Relaxed structures: MnFe2PtNi2

Films of MnFe2PtNi2 with (110) faces were cut to different thicknesses. Each has the bulk's composition, and bare surfaces. The in-plane lattice was held at the bulk's, and all atoms relaxed.

The (110) surface of MnFe2PtNi2 (P4mm), 3.7 Å film, spin-polarized, not the ground state, relaxed in PBEsol:
12
Lattice="10.4718 0 0 0 3.7085 0 0 0 14.8542" pbc="T T F"
Mn 3.601 1.854 6.356
Pt 1.786 0 6.457
Ni 5.267 0 6.648
Ni 8.657 0 6.646
Fe 6.969 1.854 6.581
Fe 10.372 1.854 6.593
Ni 5.267 1.854 8.207
Ni 8.657 1.854 8.208
Fe 6.969 0 8.273
Fe 10.372 0 8.261
Pt 1.786 1.854 8.397
Mn 3.601 0 8.498

The (110) surface of MnFe2PtNi2 (P4mm), 5.6 Å film, spin-polarized, not the ground state, relaxed in PBEsol:
18
Lattice="10.4718 0 0 0 3.7085 0 0 0 16.7083" pbc="T T F"
Mn 3.64 1.854 6.237
Pt 1.712 0 6.401
Ni 5.334 0 6.633
Fe 10.321 1.854 6.608
Ni 8.664 0 6.701
Fe 6.956 1.854 6.665
Mn 3.614 0 8.354
Fe 6.956 0 8.354
Fe 10.408 0 8.354
Pt 1.853 1.854 8.354
Ni 5.19 1.854 8.354
Ni 8.676 1.854 8.354
Ni 8.664 0 10.007
Fe 6.956 1.854 10.043
Ni 5.334 0 10.076
Fe 10.321 1.854 10.101
Pt 1.712 0 10.307
Mn 3.64 1.854 10.471

The (110) surface of MnFe2PtNi2 (P4mm), 7.4 Å film, spin-polarized, not the ground state, relaxed in PBEsol:
24
Lattice="10.4718 0 0 0 3.7085 0 0 0 18.5625" pbc="T T F"
Mn 3.667 1.854 6.195
Pt 1.702 0 6.374
Ni 5.405 0 6.633
Fe 10.252 1.854 6.633
Fe 7.003 1.854 6.741
Ni 8.615 0 6.783
Mn 3.627 0 8.233
Pt 1.82 1.854 8.292
Fe 10.402 0 8.368
Ni 5.196 1.854 8.356
Ni 8.692 1.854 8.444
Fe 6.921 0 8.463
Ni 8.692 0 10.118
Fe 6.921 1.854 10.1
Ni 5.196 0 10.207
Fe 10.402 1.854 10.194
Pt 1.82 0 10.271
Mn 3.627 1.854 10.33
Fe 7.003 0 11.821
Ni 8.615 1.854 11.78
Fe 10.252 0 11.93
Ni 5.405 1.854 11.93
Pt 1.702 1.854 12.189
Mn 3.667 0 12.368
